Relaxed structures: CoAg

Films of CoAg with (10-10) faces were cut to different thicknesses. Each has the bulk's composition, and bare surfaces. The in-plane lattice was held at the bulk's, and all atoms relaxed.

CoAg (P-3m1), spin-polarized, relaxed in r2SCAN:
{"group": "P-3m1", "cell": {"a": 2.713, "c": 8.889}, "sites": [["Ag", "2d", "1/3", "2/3", 0.8582], ["Co", "2d", "1/3", "2/3", 0.3995]]}

The (10-10) surface of CoAg (P-3m1), 4.7 Å film, spin-polarized, relaxed in r2SCAN:
8
Lattice="2.7133 0 0 0 8.8875 0 0 0 16.1052" pbc="T T F"
Ag 0 7.404 6.59
Co 1.357 5.045 6.83
Ag 1.357 1.001 6.884
Co 0 3.259 7.436
Co 0 5.629 8.669
Ag 1.357 7.886 9.221
Co 1.357 3.843 9.275
Ag 0 1.483 9.515

The (10-10) surface of CoAg (P-3m1), 4.7 Å film, spin-polarized, relaxed in PBEsol (doubtful: this method may have relaxed the cell to another structure than the given one):
8
Lattice="2.6893 0 0 0 8.7546 0 0 0 16.1052" pbc="T T F"
Ag 1.345 1.067 6.385
Co 0 3.234 7.08
Ag 0 7.479 7.13
Co 1.345 5.145 7.162
Co 1.345 3.61 8.943
Ag 0 1.276 8.975
Co 0 5.521 9.025
Ag 1.345 7.688 9.72

The (10-10) surface of CoAg (P-3m1), 7.0 Å film, spin-polarized, relaxed in r2SCAN:
12
Lattice="2.7133 0 0 0 8.8875 0 0 0 18.4341" pbc="T T F"
Ag 1.357 1.422 6.374
Ag 0 7.813 6.987
Co 1.357 5.45 7.055
Co 0 3.566 7.388
Ag 0 1.215 8.878
Co 0 5.382 9.004
Co 1.357 3.506 9.43
Ag 1.357 7.673 9.556
Co 1.357 5.321 11.046
Ag 1.357 1.074 11.447
Co 0 3.438 11.379
Ag 0 7.466 12.061

The (10-10) surface of CoAg (P-3m1), 7.0 Å film, spin-polarized, relaxed in PBEsol:
12
Lattice="2.6893 0 0 0 8.7546 0 0 0 18.4341" pbc="T T F"
Ag 1.345 1.404 6.411
Co 1.345 5.37 7.021
Ag 0 7.69 7.014
Co 0 3.515 7.41
Ag 0 1.204 8.883
Co 0 5.313 8.956
Co 1.345 3.442 9.478
Ag 1.345 7.551 9.551
Co 1.345 5.24 11.024
Ag 1.345 1.065 11.42
Co 0 3.385 11.413
Ag 0 7.35 12.023

The (10-10) surface of CoAg (P-3m1), 9.3 Å film, spin-polarized, relaxed in r2SCAN:
16
Lattice="2.7133 0 0 0 8.8875 0 0 0 20.763" pbc="T T F"
Ag 1.357 1.614 6.311
Ag 0 7.961 6.851
Co 1.357 5.624 7.292
Co 0 3.708 7.471
Ag 0 1.249 8.78
Co 0 5.386 9.232
Co 1.357 3.495 9.519
Ag 1.357 7.702 9.461
Co 1.357 5.393 11.244
Ag 1.357 1.185 11.302
Co 0 3.502 11.531
Ag 0 7.638 11.983
Co 0 5.179 13.292
Co 1.357 3.264 13.471
Ag 0 0.927 13.912
Ag 1.357 7.273 14.452

The (10-10) surface of CoAg (P-3m1), 9.3 Å film, spin-polarized, relaxed in PBEsol:
16
Lattice="2.6893 0 0 0 8.7546 0 0 0 20.763" pbc="T T F"
Ag 1.345 1.682 6.367
Ag 0 7.929 6.866
Co 1.345 5.646 7.294
Co 0 3.73 7.501
Ag 0 1.288 8.809
Co 0 5.357 9.192
Ag 1.345 7.619 9.449
Co 1.345 3.478 9.547
Co 1.345 5.276 11.216
Ag 1.345 1.136 11.314
Co 0 3.398 11.571
Ag 0 7.467 11.954
Co 0 5.025 13.262
Co 1.345 3.109 13.469
Ag 0 0.825 13.897
Ag 1.345 7.073 14.396
